Relaxed structures: Mg2CdZnTe4

In Mg2CdZnTe4, one Cd atom in 4 was replaced by Al or Sb. All runs used one cell of 32 atoms, in which the atoms and the lattice relaxed.

Al substituting for Cd in Mg2CdZnTe4 (P3m1), 1 in 4, spin-polarized, relaxed in PBEsol (Quantum ESPRESSO):
{"group": "P3m1", "cell": {"a": 8.989, "c": 14.662}, "sites": [["Al", "1a", 0, 0, 0.2624], ["Cd", "3d", 0.0041, 0.502, 0.2521], ["Mg", "1a", 0, 0, 0.7426], ["Mg", "1b", "1/3", "2/3", 0.9945], ["Mg", "3d", 0.3307, 0.1654, 0.0003], ["Mg", "3d", 0.5012, 0.0023, 0.7431], ["Te", "1a", 0, 0, 0.0771], ["Te", "1a", 0, 0, 0.5526], ["Te", "1b", "1/3", "2/3", 0.325], ["Te", "1b", "1/3", "2/3", 0.8057], ["Te", "3d", 0.0013, 0.5007, 0.0612], ["Te", "3d", 0.3256, 0.1628, 0.3194], ["Te", "3d", 0.3315, 0.1658, 0.8107], ["Te", "3d", 0.5008, 0.0017, 0.5524], ["Zn", "1b", "1/3", "2/3", 0.5062], ["Zn", "3d", 0.3323, 0.1661, 0.5032]]}

Sb substituting for Cd in Mg2CdZnTe4 (P3m1), 1 in 4, spin-polarized, relaxed in PBEsol (Quantum ESPRESSO):
{"group": "P3m1", "cell": {"a": 9.001, "c": 14.92}, "sites": [["Cd", "3d", 0.0063, 0.5031, 0.2462], ["Mg", "1a", 0, 0, 0.7412], ["Mg", "1b", "1/3", "2/3", 0.999], ["Mg", "3d", 0.0024, 0.5012, 0.7439], ["Mg", "3d", 0.3278, 0.1639, 0.9926], ["Sb", "1a", 0, 0, 0.2787], ["Te", "1a", 0, 0, 0.0559], ["Te", "1a", 0, 0, 0.5514], ["Te", "1b", "1/3", "2/3", 0.3224], ["Te", "1b", "1/3", "2/3", 0.8118], ["Te", "3d", 0.0036, 0.5018, 0.5564], ["Te", "3d", 0.334, 0.167, 0.8058], ["Te", "3d", 0.3604, 0.1802, 0.3302], ["Te", "3d", 0.5016, 0.0032, 0.0594], ["Zn", "1b", "1/3", "2/3", 0.5021], ["Zn", "3d", 0.3374, 0.1687, 0.5089]]}
